Trigonal NiInSn from first principles

NiInSn was derived from CuInSn (Cm; itself made from In by substitution) by replacing Cu by Ni.

PBEsol: plane-wave DFT (VASP), gave the structure

Computing times, on virtual CPUs of a shared server
Method | k-points | One run
PBEsol (VASP) | 12×12×6 | 92 s on 1 CPU
One run is the wall time to compute the 3-atom cell from scratch, at fixed geometry with those k-points, plus any analysis of its bands, orbitals and charges, which differs between methods.

A machine-learned potential finds that this structure, once disturbed, distorts and gains at least 122 meV per atom. The density of states is a broadened average over interpolated bands, and can be 20% or more from the value at the Fermi level itself. The properties listed below are for a state with no moment on Ni. The Fermi velocity is from interpolated bands, which at times puts it 10 to 20% too low.

The crystal is trigonal (P3m1). Its primitive cell in POSCAR format:
NiInSn
1.0
2.8639 -1.6539 0.0662
2.8639 1.6539 0.0662
-0.1419 0 6.1338
Ni In Sn
1 1 1
Direct
0.6667 0.6667 0.3285
0.3333 0.3333 0.6222
0 0 0.0492

Property | PBEsol
Formation energy (eV/atom) | −0.036
Volume per atom (Å³) | 19.38
Density of states at E_F (states/eV per atom) | 0.44
Mean Fermi velocity (10⁵ m/s) | 7.1

It has no band gap in PBEsol. The machine-learned potential SevenNet-l3i5 has no result, as it relaxes the crystal to another structure.